Relaxed structures: Hf4ZnSi

Films of Hf4ZnSi with (100) faces were cut to different thicknesses. Each has the bulk's composition, and bare surfaces. Indices refer to the conventional cell of the ordered crystal (I422). The in-plane lattice was held at the bulk's, and all atoms relaxed.

The (100) surface of Hf4ZnSi (I422), 6.6 Å film, relaxed in PBE (Quantum ESPRESSO):
12
Lattice="6.6276 0 0 0 5.2623 0 0 0 18.3589" pbc="T T F"
Hf 5.591 1.243 6.784
Hf 1.037 4.02 6.784
Si 3.314 0 7.436
Zn 3.314 2.631 7.405
Hf 1.084 1.366 8.651
Hf 5.544 3.896 8.651
Hf 4.398 1.265 9.708
Hf 2.23 3.997 9.708
Si 0 2.631 10.923
Zn 0 0 10.954
Hf 2.277 1.389 11.575
Hf 4.351 3.874 11.575

The (100) surface of Hf4ZnSi (I422), 9.9 Å film, relaxed in PBE (Quantum ESPRESSO):
18
Lattice="6.6276 0 0 0 5.2623 0 0 0 21.6668" pbc="T T F"
Hf 5.552 1.247 6.708
Hf 1.076 4.015 6.708
Si 3.314 0 7.528
Zn 3.314 2.631 7.509
Hf 1.022 1.332 8.579
Hf 5.605 3.931 8.579
Hf 4.385 1.286 9.785
Hf 2.243 3.976 9.785
Zn 0 0 10.833
Si 0 2.631 10.833
Hf 2.243 1.286 11.882
Hf 4.385 3.976 11.882
Hf 5.605 1.332 13.088
Hf 1.022 3.931 13.088
Si 3.314 0 14.139
Zn 3.314 2.631 14.158
Hf 1.076 1.247 14.959
Hf 5.552 4.015 14.959

The (100) surface of Hf4ZnSi (I422), 13.2 Å film, relaxed in PBE (Quantum ESPRESSO):
24
Lattice="6.6276 0 0 0 5.2623 0 0 0 24.9748" pbc="T T F"
Hf 5.554 1.251 6.724
Hf 1.074 4.011 6.724
Si 3.314 0 7.528
Zn 3.314 2.631 7.515
Hf 1.014 1.326 8.594
Hf 5.614 3.936 8.594
Hf 4.403 1.279 9.777
Hf 2.224 3.983 9.777
Zn 0 0 10.885
Si 0 2.631 10.873
Hf 2.283 1.315 11.842
Hf 4.345 3.947 11.842
Hf 5.596 1.316 13.133
Hf 1.031 3.946 13.133
Si 3.314 0 14.102
Zn 3.314 2.631 14.09
Hf 1.09 1.352 15.197
Hf 5.538 3.91 15.197
Hf 4.327 1.305 16.381
Hf 2.3 3.957 16.381
Si 0 2.631 17.447
Zn 0 0 17.459
Hf 2.24 1.38 18.251
Hf 4.388 3.883 18.251
